Relaxed structures: Mg2C3

The amount of O in Mg2C3 was varied, by putting it in place of one C atom (5-fold site) in cells of 20 and 10 atoms. In each cell the atoms and the lattice relaxed.

O substituting for C (5-fold site) in Mg2C3 (Pnnm), 8.33% O, relaxed in HSE06 (VASP):
20
Lattice="-5.3826 0.1291 -3.6765 5.3826 -0.1291 -3.6765 0.1587 -6.3955 3.6765" pbc="T T T"
Mg 0.719 -1.832 -5.327
Mg 3.49 -1.59 -3.676
Mg -2.194 -1.336 -3.676
O 1.589 -1.132 -3.676
C -4.321 -0.7 -3.676
Mg 0.719 -1.832 -2.026
Mg -0.428 -4.442 -1.928
C -3.672 -3.832 -1.851
C -2.549 -3.15 -1.896
C -1.423 -2.446 -1.93
C 1.711 -3.961 -1.826
C 2.834 -3.279 -1.781
C 3.96 -2.575 -1.746
C 4.446 -5.813 0
C -0.138 -5.623 0
C -1.374 -5.535 0
Mg 2.055 -5.453 0
Mg -3.394 -4.924 0
C -0.015 -0.059 0
Mg -0.428 -4.442 1.928

O substituting for C (5-fold site) in Mg2C3 (Pnnm), 8.33% O, relaxed in PBEsol (Quantum ESPRESSO):
20
Lattice="-5.386 0.1164 -3.667 5.386 -0.1164 -3.667 0.1438 -6.3851 3.667" pbc="T T T"
Mg 0.71 -1.823 -5.313
Mg 3.493 -1.583 -3.667
Mg -2.203 -1.34 -3.667
O 1.588 -1.122 -3.667
C -4.326 -0.713 -3.667
Mg 0.71 -1.823 -2.021
Mg -0.441 -4.44 -1.922
C -2.557 -3.149 -1.889
C -1.422 -2.442 -1.926
C 1.697 -3.952 -1.826
C -3.689 -3.835 -1.841
C 2.829 -3.266 -1.778
C 3.964 -2.558 -1.741
C 4.41 -5.79 0
C -0.129 -5.608 0
C -1.381 -5.55 0
Mg 2.055 -5.427 0
Mg -3.402 -4.936 0
C -0.027 -0.055 0
Mg -0.441 -4.44 1.922

O substituting for C (5-fold site) in Mg2C3 (Pnnm), 8.33% O, relaxed in r2SCAN (VASP):
20
Lattice="-5.382 0.1152 -3.6721 5.382 -0.1152 -3.6721 0.1423 -6.3856 3.6721" pbc="T T T"
Mg 0.715 -1.825 -5.318
Mg 3.487 -1.572 -3.672
Mg -2.209 -1.357 -3.672
O 1.584 -1.115 -3.672
C -4.328 -0.716 -3.672
Mg 0.715 -1.825 -2.026
Mg -0.44 -4.439 -1.923
C -2.553 -3.149 -1.886
C -1.423 -2.443 -1.924
C 1.701 -3.949 -1.835
C -3.681 -3.834 -1.837
C 2.829 -3.264 -1.787
C 3.959 -2.558 -1.748
C 4.414 -5.785 0
C -1.384 -5.571 0
C -0.141 -5.593 0
Mg 2.043 -5.423 0
Mg -3.402 -4.945 0
C -0.025 -0.055 0
Mg -0.44 -4.439 1.923

O substituting for C (5-fold site) in Mg2C3 (Pnnm), 16.7% O, relaxed in HSE06 (VASP):
10
Lattice="0 0 3.5967 5.5215 -0.3906 0 -0.478 6.4207 0" pbc="T T T"
C 4.993 0.257 0
C 3.807 0.627 0
Mg 1.665 0.889 0
Mg 3.14 4.65 0
O 1.229 5.212 0
Mg 4.879 1.66 1.798
C 1.491 2.354 1.798
C 2.658 2.953 1.798
C 3.833 3.592 1.798
Mg 0.523 4.551 1.798

O substituting for C (5-fold site) in Mg2C3 (Pnnm), 16.7% O, relaxed in PBEsol (Quantum ESPRESSO):
10
Lattice="0 0 3.5903 5.5241 -0.3939 0 -0.4835 6.4022 0" pbc="T T T"
C 4.993 0.232 0
C 3.801 0.629 0
Mg 1.661 0.892 0
Mg 3.151 4.634 0
O 1.237 5.197 0
Mg 4.872 1.641 1.795
C 1.478 2.348 1.795
C 2.657 2.945 1.795
C 3.843 3.579 1.795
Mg 0.514 4.546 1.795

O substituting for C (5-fold site) in Mg2C3 (Pnnm), 16.7% O, relaxed in r2SCAN (VASP):
10
Lattice="0 0 3.5932 5.519 -0.3937 0 -0.4826 6.4058 0" pbc="T T T"
C 4.988 0.246 0
C 3.801 0.624 0
Mg 1.66 0.887 0
Mg 3.14 4.638 0
O 1.229 5.198 0
Mg 4.866 1.645 1.797
C 1.483 2.349 1.797
C 2.655 2.949 1.797
C 3.837 3.585 1.797
Mg 0.525 4.539 1.797
